Relaxed structures: In2GaAl4P7

Biaxial strain was applied to In2GaAl4P7 in the (001) plane. Positive strain is tensile. Indices refer to the conventional cell of the ordered crystal (Imm2). The atoms and the rest of the lattice relaxed, so that the only stress is the imposed one.

In2GaAl4P7 (Imm2), -1% biaxial strain in the (001) plane, relaxed in PBE (VASP):
{"group": "Imm2", "cell": {"a": 3.937, "b": 27.577, "c": 5.69}, "sites": [["Al", "4d", 0, 0.2169, 0.0033], ["Al", "4d", 0, 0.354, 0.0005], ["Ga", "2b", 0, 0.5, 0.9966], ["In", "4d", 0, 0.0745, 0.999], ["P", "2a", 0, 0, 0.2621], ["P", "4d", 0, 0.1495, 0.2629], ["P", "4d", 0, 0.2857, 0.26], ["P", "4d", 0, 0.4271, 0.22]]}

In2GaAl4P7 (Imm2), -0.5% biaxial strain in the (001) plane, relaxed in PBE (VASP):
{"group": "Imm2", "cell": {"a": 3.957, "b": 27.716, "c": 5.662}, "sites": [["Al", "4d", 0, 0.2169, 0.0033], ["Al", "4d", 0, 0.354, 0.0005], ["Ga", "2b", 0, 0.5, 0.9966], ["In", "4d", 0, 0.0745, 0.999], ["P", "2a", 0, 0, 0.2621], ["P", "4d", 0, 0.1495, 0.263], ["P", "4d", 0, 0.2857, 0.26], ["P", "4d", 0, 0.4271, 0.2199]]}

In2GaAl4P7 (Imm2), +0.5% biaxial strain in the (001) plane, relaxed in PBE (VASP):
{"group": "Imm2", "cell": {"a": 3.997, "b": 27.995, "c": 5.607}, "sites": [["Al", "4d", 0, 0.2168, 0.9966], ["Al", "4d", 0, 0.354, 0.9995], ["Ga", "2b", 0, 0.5, 0.0035], ["In", "4d", 0, 0.0745, 0.0011], ["P", "2a", 0, 0, 0.738], ["P", "4d", 0, 0.1494, 0.7368], ["P", "4d", 0, 0.2856, 0.74], ["P", "4d", 0, 0.427, 0.7802]]}

In2GaAl4P7 (Imm2), +1% biaxial strain in the (001) plane, relaxed in PBE (VASP):
{"group": "Imm2", "cell": {"a": 4.017, "b": 28.134, "c": 5.58}, "sites": [["Al", "4d", 0, 0.2168, 0.0034], ["Al", "4d", 0, 0.3539, 0.0005], ["Ga", "2b", 0, 0.5, 0.9965], ["In", "4d", 0, 0.0745, 0.9989], ["P", "2a", 0, 0, 0.262], ["P", "4d", 0, 0.1494, 0.2633], ["P", "4d", 0, 0.2856, 0.26], ["P", "4d", 0, 0.427, 0.2197]]}

In2GaAl4P7 (Imm2), +1% biaxial strain in the (001) plane, other dimensions held, relaxed in PBE (VASP):
{"group": "Imm2", "cell": {"a": 4.017, "b": 28.134, "c": 5.635}, "sites": [["Al", "4d", 0, 0.2168, 0.0036], ["Al", "4d", 0, 0.3539, 0.0006], ["Ga", "2b", 0, 0.5, 0.9964], ["In", "4d", 0, 0.0745, 0.9987], ["P", "2a", 0, 0, 0.2619], ["P", "4d", 0, 0.1494, 0.2631], ["P", "4d", 0, 0.2856, 0.2599], ["P", "4d", 0, 0.427, 0.2199]]}
